Computed properties of Ca6Cd2N (Fm-3m)

Ca6Cd2N was built from Ca6Mg2N (Fm-3m) by replacing Mg by Cd.

We optimised the atoms and lattice with plane-wave r2SCAN in our DFT code, keeping the symmetry. For comparison we relaxed it with the hybrid HSE06 (our DFT code), PBEsol (our DFT code) and the machine-learned potential PET-OMat-S.

Computing times, on virtual CPUs of a shared Intel Xeon server
Method | k-points | One run
r2SCAN (our DFT code) | 5×5×5 | 2.1 min on 1 CPU
r2SCAN (VASP) | 5×5×5 | not given
PBEsol (our DFT code) | 5×5×5 | 39 s on 1 CPU
r2SCAN+rVV10 (our DFT code) | 5×5×5 | 47 s on 1 CPU
HSE06 (our DFT code) | 5×5×5 | 2.4 min on 6 CPUs
PET-OMat-S | n/a | under 1 s on 1 CPU
One run is the wall time to compute the 9-atom cell from scratch, at fixed geometry with those k-points, plus any analysis of its bands, orbitals and charges, which differs between methods.

HSE06 tends to make a metal's bands too wide and its moments too large, so a GGA is often nearer to measurement. The density of states is a broadened average over interpolated bands, and can be 20% or more from the value at the Fermi level itself.

The crystal is cubic (Fm-3m). Its primitive cell in fractional coordinates:
a, b, c = 7.141, 7.141, 7.141 Å; α, β, γ = 60°, 60°, 60°
N 0 0 0
Cd 0.25 0.25 0.25
Cd 0.75 0.75 0.75
Ca 0.7622 0.2378 0.2378
Ca 0.2378 0.7622 0.7622
Ca 0.2378 0.7622 0.2378
Ca 0.7622 0.2378 0.7622
Ca 0.2378 0.2378 0.7622
Ca 0.7622 0.7622 0.2378

At 0 K, PET-OMat-S finds it unstable, with imaginary vibration at the zone centre (down to 34i cm⁻¹).

Method | Formation energy (eV/atom) | Volume per atom (Å³) | Bulk modulus (GPa) | Density of states at E_F (states/eV per atom)
r2SCAN | −0.490 | 28.61 | n/a | 0.72
HSE06 | −0.411 | 29.23 | n/a | 0.58
PBEsol | −0.456 | 27.58 | n/a | 0.84
PET-OMat-S | −0.447 | 29.03 | 29 | n/a

It has no band gap in r2SCAN. It has none in HSE06 either.